Relaxed structures: Mn2CoAl3

Biaxial strain was applied to Mn2CoAl3 in the (001) plane. Positive strain is tensile. Indices refer to the conventional cell of the ordered crystal (P4/mmm). The atoms and the rest of the lattice relaxed, so that the only stress is the imposed one.

Mn2CoAl3 (P4/mmm), spin-polarized, relaxed in LDA (GPAW) (doubtful: it relaxed to a cell whose proportions differ from the given one's by over 8%):
{"group": "P4/mmm", "cell": {"a": 2.798, "c": 8.958}, "sites": [["Al", "1d", 0.5, 0.5, 0.5], ["Al", "2h", 0.5, 0.5, 0.1564], ["Co", "1a", 0, 0, 0], ["Mn", "2g", 0, 0, 0.3282]]}

Mn2CoAl3 (P4/mmm), -3% biaxial strain in the (001) plane, spin-polarized, relaxed in PBEsol (VASP):
{"group": "P4/mmm", "cell": {"a": 2.684, "c": 10.001}, "sites": [["Al", "1d", 0.5, 0.5, 0.5], ["Al", "2h", 0.5, 0.5, 0.1503], ["Co", "1a", 0, 0, 0], ["Mn", "2g", 0, 0, 0.324]]}

Mn2CoAl3 (P4/mmm), -1.5% biaxial strain in the (001) plane, spin-polarized, relaxed in PBEsol (VASP):
{"group": "P4/mmm", "cell": {"a": 2.726, "c": 9.787}, "sites": [["Al", "1d", 0.5, 0.5, 0.5], ["Al", "2h", 0.5, 0.5, 0.1507], ["Co", "1a", 0, 0, 0], ["Mn", "2g", 0, 0, 0.324]]}

Mn2CoAl3 (P4/mmm), +1.5% biaxial strain in the (001) plane, spin-polarized, relaxed in PBEsol (VASP):
{"group": "P4/mmm", "cell": {"a": 2.809, "c": 9.379}, "sites": [["Al", "1d", 0.5, 0.5, 0.5], ["Al", "2h", 0.5, 0.5, 0.152], ["Co", "1a", 0, 0, 0], ["Mn", "2g", 0, 0, 0.3251]]}

Mn2CoAl3 (P4/mmm), +3% biaxial strain in the (001) plane, spin-polarized, relaxed in PBEsol (VASP):
{"group": "P4/mmm", "cell": {"a": 2.85, "c": 8.981}, "sites": [["Al", "1d", 0.5, 0.5, 0.5], ["Al", "2h", 0.5, 0.5, 0.1552], ["Co", "1a", 0, 0, 0], ["Mn", "2g", 0, 0, 0.3282]]}

Mn2CoAl3 (P4/mmm), +3% biaxial strain in the (001) plane, spin-polarized, relaxed in LDA (GPAW):
{"group": "P4/mmm", "cell": {"a": 2.882, "c": 8.607}, "sites": [["Al", "1d", 0.5, 0.5, 0.5], ["Al", "2h", 0.5, 0.5, 0.1595], ["Co", "1a", 0, 0, 0], ["Mn", "2g", 0, 0, 0.3311]]}

Mn2CoAl3 (P4/mmm), +3% biaxial strain in the (001) plane, other dimensions held, spin-polarized, relaxed in PBEsol (VASP):
{"group": "P4/mmm", "cell": {"a": 2.85, "c": 9.593}, "sites": [["Al", "1d", 0.5, 0.5, 0.5], ["Al", "2h", 0.5, 0.5, 0.1502], ["Co", "1a", 0, 0, 0], ["Mn", "2g", 0, 0, 0.3234]]}
